Computed properties of Ag2PtNi (P3m1)

This crystal was built from Ru2PtNi (P3m1; itself made from Ru by substitution) by replacing Ru by Ag.

Method
PBE: plane-wave DFT (VASP), gave the structure
SevenNet-0: machine-learned potential, relaxed for itself

Computing times, on virtual CPUs of a shared server
Method | k-points | One run
PBE (VASP) | 16×16×5 | 2.2 min on 2 CPUs
SCAN (VASP) | 16×16×5 | 26 min on 2 CPUs
SevenNet-0 | n/a | under 1 s on 1 CPU
One run is the wall time to compute the 4-atom cell from scratch, at fixed geometry with those k-points, plus any analysis of its bands, orbitals and charges, which differs between methods.

The plasma energy is the unscreened one, from the bands' slopes on the Fermi surface, which was sampled on a fine grid of its own, and not on the k-mesh. It is not the plasmon's energy, which is shifted by transitions between bands. Among metals that have been measured, Drude fits to optical data mostly come within 10% of such values for simple and noble metals. They are up to about 40% lower for transition metals and their compounds, and lower still for strongly correlated ones. The mean over directions is a root mean square. Spin-orbit coupling can matter with Pt: in tests on metals with 5d elements, it lowered the plasma energy by 5% typically and 17% at most. Bulk Ag2PtNi was computed with parallel spins. At its relaxed geometry under PBE, the lower of two antiparallel starts ends within 15 meV per magnetic atom, so the true order is left open.

Structure
The crystal is trigonal (P3m1). Its primitive cell in POSCAR format:
Ag2PtNi
1.0
2.8014 0 0
-1.4007 2.4261 0
0 0 9.1682
Ni Ag Pt
1 2 1
Direct
0.6667 0.3333 0.3673
0.3333 0.6667 0.6078
0.6667 0.3333 0.8789
0.3333 0.6667 0.1459

Properties
Property | PBE | SevenNet-0
Formation energy (eV/atom) | 0.077 | 0.096
Spin moment per atom (μB) | 0.21 | n/a
Volume per atom (Å³) | 15.58 | 15.57
Drude plasma energy (mean over directions), in eV | 5.48 | n/a

It has no band gap in PBE, and the states at the Fermi level are mainly Ni d and Pt d.

Stability
At 0 K, SevenNet-0 finds a vibration that is very soft or unstable. In PBE it is unstable against its elements.